Computed properties of RuCr2MoN4 (Pmm2)

This crystal was built from NbW2MoN4 (Pmm2; itself made from WN by substitution) by replacing W by Cr, then replacing Nb by Ru.

How was it computed?
The geometry is from PBEsol (VASP, 520 eV cutoff) under symmetry constraints. Values from the machine-learned potential SevenNet-0 follow a separate relaxation.

Computing times, on virtual CPUs of a shared server
Method | k-points | One run
PBEsol (VASP) | 14×7×8 | 1.9 min on 2 CPUs
r2SCAN (VASP) | 14×7×8 | 5.6 min on 2 CPUs
SevenNet-0 | n/a | under 1 s on 1 CPU
One run is the wall time to compute the 8-atom cell from scratch, at fixed geometry with those k-points, plus any analysis of its bands, orbitals and charges, which differs between methods.

A machine-learned potential finds that this structure, once disturbed, distorts and gains at least 39 meV per atom. The properties listed below are for a state with no moment on Cr. The density of states is a broadened average over interpolated bands, and can be 20% or more from the value at the Fermi level itself.

Where are the atoms?
data_RuCr2MoN4
_symmetry_space_group_name_H-M 'Pmm2'
_symmetry_Int_Tables_number 25
_cell_length_a 2.767
_cell_length_b 5.359
_cell_length_c 4.807
_cell_angle_alpha 90
_cell_angle_beta 90
_cell_angle_gamma 90
loop_
_atom_site_label
_atom_site_fract_x
_atom_site_fract_y
_atom_site_fract_z
N1 0.5 0.2457 0.8485
N2 0 0.2322 0.3053
Ru1 0.5 0.5 0.5383
Mo1 0.5 0 0.4876
Cr1 0 0 0.9897
Cr2 0 0.5 0.0101

What is known of its stability?
At 0 K, SevenNet-0 finds almost no stiffness against one strain.

What does the calculation predict?
Property | PBEsol | SevenNet-0
Formation energy (eV/atom) | −0.330 | −0.140
Volume per atom (Å³) | 8.91 | 9.24
Density of states at E_F (states/eV per atom) | 0.60 | n/a

It has no band gap in PBEsol, and the states at the Fermi level are mainly Cr d and Ru d. Local-orbital PBEsol in the program SIESTA disagrees on the formation energy, giving −0.528 eV/atom.